Cd2ZrTiO6 (P4/mmm)

The starting structure is that of BaTiO3 (Pm-3m), with Ba replaced by Cd and half of the Ti replaced by Zr in one ordered arrangement.

How was it computed?
Structure relaxed by PBEsol in the program VASP. Relaxed separately: the machine-learned potential MACE-MPA-0.

Computing times, on virtual CPUs of a shared server
Method | k-points | One run
PBEsol (VASP) | 8×8×4 | 3.1 min on 1 CPU
rSCAN (VASP) | 8×8×4 | 2.5 min on 4 CPUs
MACE-MPA-0 | n/a | under 1 s on 1 CPU
One run is the wall time to compute the 10-atom cell from scratch, at fixed geometry with those k-points, plus any analysis of its bands, orbitals and charges, which differs between methods.

A machine-learned potential finds that this structure, once disturbed, distorts and gains at least 241 meV per atom. The density of states is a broadened average over interpolated bands, and can be 20% or more from the value at the Fermi level itself. The orbitals' densities at the program's own Fermi level add up to more than the PBEsol density of states. Two such values in three are over 10% too low, and some by half.

Where are the atoms?
The crystal is tetragonal (P4/mmm). Its primitive cell in POSCAR format:
Cd2ZrTiO6
1.0
3.9952 0 0
0 3.9952 0
0 0 7.89
O Ti Zr Cd
6 1 1 2
Direct
0 0 0.2373
0.5 0 0
0 0.5 0
0 0 0.7627
0.5 0 0.5
0 0.5 0.5
0 0 0
0 0 0.5
0.5 0.5 0.2281
0.5 0.5 0.7719

What does the calculation predict?
Property | Method and value
Formation energy (eV/atom) | PBEsol gives −2.153, MACE-MPA-0 gives −2.223
Volume per atom (Å³) | PBEsol gives 12.59, MACE-MPA-0 gives 13.15
Density of states at E_F (states/eV per atom) | PBEsol gives 0.05

It has no band gap in PBEsol, and the states at the Fermi level are mainly O p.

What is known of its stability?
At 0 K, MACE-MPA-0 finds it unstable, with imaginary vibration at the zone centre (down to 224i cm⁻¹).